Relaxed structures: Mg2Zn3S4Te

In Mg2Zn3S4Te, every Zn atom was replaced by Cu, Cd or Hg. Each began in the structure of Mg2Zn3S4Te, and the atoms and the lattice relaxed within its symmetry.

Mg2Zn3S4Te (R3m), relaxed in BLYP+D3 (SIESTA):
{"group": "R3m", "cell": {"a": 4.004, "c": 49.701}, "sites": [["Mg", "3a", 0, 0, 0.7405], ["Mg", "3a", 0, 0, 0.992], ["S", "3a", 0, 0, 0.0902], ["S", "3a", 0, 0, 0.2142], ["S", "3a", 0, 0, 0.4856], ["S", "3a", 0, 0, 0.9429], ["Te", "3a", 0, 0, 0.6852], ["Zn", "3a", 0, 0, 0.1379], ["Zn", "3a", 0, 0, 0.2616], ["Zn", "3a", 0, 0, 0.5332]]}

Mg2Cu3S4Te (R3m), relaxed in PBEsol (our DFT code):
{"group": "R3m", "cell": {"a": 3.793, "c": 49.133}, "sites": [["Cu", "3a", 0, 0, 0.4661], ["Cu", "3a", 0, 0, 0.7407], ["Cu", "3a", 0, 0, 0.8588], ["Mg", "3a", 0, 0, 0.0148], ["Mg", "3a", 0, 0, 0.256], ["S", "3a", 0, 0, 0.0627], ["S", "3a", 0, 0, 0.5114], ["S", "3a", 0, 0, 0.7865], ["S", "3a", 0, 0, 0.9053], ["Te", "3a", 0, 0, 0.3144]]}

Mg2Cu3S4Te (R3m), relaxed in HSE06 (our DFT code):
{"group": "R3m", "cell": {"a": 3.855, "c": 49.283}, "sites": [["Cu", "3a", 0, 0, 0.466], ["Cu", "3a", 0, 0, 0.7404], ["Cu", "3a", 0, 0, 0.8588], ["Mg", "3a", 0, 0, 0.0144], ["Mg", "3a", 0, 0, 0.2556], ["S", "3a", 0, 0, 0.0621], ["S", "3a", 0, 0, 0.5113], ["S", "3a", 0, 0, 0.7866], ["S", "3a", 0, 0, 0.9067], ["Te", "3a", 0, 0, 0.3148]]}

Mg2Hg3S4Te (R3m), relaxed in PBEsol (our DFT code):
{"group": "R3m", "cell": {"a": 4.196, "c": 51.489}, "sites": [["Hg", "3a", 0, 0, 0.1344], ["Hg", "3a", 0, 0, 0.2652], ["Hg", "3a", 0, 0, 0.5334], ["Mg", "3a", 0, 0, 0.7391], ["Mg", "3a", 0, 0, 0.9948], ["S", "3a", 0, 0, 0.0847], ["S", "3a", 0, 0, 0.2157], ["S", "3a", 0, 0, 0.4838], ["S", "3a", 0, 0, 0.9474], ["Te", "3a", 0, 0, 0.6849]]}

Mg2Hg3S4Te (R3m), relaxed in HSE06 (our DFT code):
{"group": "R3m", "cell": {"a": 4.222, "c": 51.783}, "sites": [["Hg", "3a", 0, 0, 0.4667], ["Hg", "3a", 0, 0, 0.7345], ["Hg", "3a", 0, 0, 0.866], ["Mg", "3a", 0, 0, 0.0047], ["Mg", "3a", 0, 0, 0.2615], ["S", "3a", 0, 0, 0.052], ["S", "3a", 0, 0, 0.5163], ["S", "3a", 0, 0, 0.784], ["S", "3a", 0, 0, 0.9156], ["Te", "3a", 0, 0, 0.3154]]}

Mg2Hg3S4Te (R3m), relaxed in BLYP+D3 (SIESTA):
{"group": "R3m", "cell": {"a": 4.255, "c": 51.574}, "sites": [["Hg", "3a", 0, 0, 0.1343], ["Hg", "3a", 0, 0, 0.266], ["Hg", "3a", 0, 0, 0.5339], ["Mg", "3a", 0, 0, 0.7384], ["Mg", "3a", 0, 0, 0.9955], ["S", "3a", 0, 0, 0.0833], ["S", "3a", 0, 0, 0.2159], ["S", "3a", 0, 0, 0.4836], ["S", "3a", 0, 0, 0.9483], ["Te", "3a", 0, 0, 0.6841]]}

Mg2Cd3S4Te (R3m), held on the lattice of Mg2Zn3S4Te, relaxed in r2SCAN (our DFT code):
{"group": "R3m", "cell": {"a": 3.975, "c": 49.544}, "sites": [["Cd", "3a", 0, 0, 0.1337], ["Cd", "3a", 0, 0, 0.265], ["Cd", "3a", 0, 0, 0.5328], ["Mg", "3a", 0, 0, 0.7388], ["Mg", "3a", 0, 0, 0.995], ["S", "3a", 0, 0, 0.0845], ["S", "3a", 0, 0, 0.2159], ["S", "3a", 0, 0, 0.4837], ["S", "3a", 0, 0, 0.9481], ["Te", "3a", 0, 0, 0.6857]]}

Mg2Cd3S4Te (R3m), held on the lattice of Mg2Zn3S4Te, relaxed in PBEsol (our DFT code):
{"group": "R3m", "cell": {"a": 3.945, "c": 49.439}, "sites": [["Cd", "3a", 0, 0, 0.1339], ["Cd", "3a", 0, 0, 0.2647], ["Cd", "3a", 0, 0, 0.5327], ["Mg", "3a", 0, 0, 0.739], ["Mg", "3a", 0, 0, 0.9946], ["S", "3a", 0, 0, 0.0849], ["S", "3a", 0, 0, 0.2159], ["S", "3a", 0, 0, 0.4839], ["S", "3a", 0, 0, 0.9477], ["Te", "3a", 0, 0, 0.686]]}

Mg2Cd3S4Te (R3m), held on the lattice of Mg2Zn3S4Te, relaxed in HSE06 (our DFT code):
{"group": "R3m", "cell": {"a": 3.99, "c": 49.7}, "sites": [["Cd", "3a", 0, 0, 0.4671], ["Cd", "3a", 0, 0, 0.7349], ["Cd", "3a", 0, 0, 0.8662], ["Mg", "3a", 0, 0, 0.005], ["Mg", "3a", 0, 0, 0.2613], ["S", "3a", 0, 0, 0.0519], ["S", "3a", 0, 0, 0.5163], ["S", "3a", 0, 0, 0.784], ["S", "3a", 0, 0, 0.9155], ["Te", "3a", 0, 0, 0.3143]]}
